Relaxed structures: Sc3RhCo2

The Co and Rh atoms of Sc3RhCo2 were arranged in different patterns on the sites that they share. All patterns used one cell of 12 atoms with 6 of these sites, and the atoms and the lattice relaxed.

Sc3RhCo2 (P4/mmm), relaxed in PBEsol (GPAW):
{"group": "P4/mmm", "cell": {"a": 3.119, "c": 9.325}, "sites": [["Co", "2h", 0.5, 0.5, 0.1637], ["Rh", "1d", 0.5, 0.5, 0.5], ["Sc", "1a", 0, 0, 0], ["Sc", "2g", 0, 0, 0.3255]]}

Sc3RhCo2 (I4/mmm), I4/mmm order with 56% unlike pairs, spin-polarized, relaxed in PBEsol (GPAW):
{"group": "I4/mmm", "cell": {"a": 4.411, "c": 18.712}, "sites": [["Co", "4e", 0, 0, 0.2506], ["Co", "4e", 0, 0, 0.4162], ["Rh", "4e", 0, 0, 0.0844], ["Sc", "4c", 0, 0.5, 0], ["Sc", "8g", 0, 0.5, 0.1689]]}
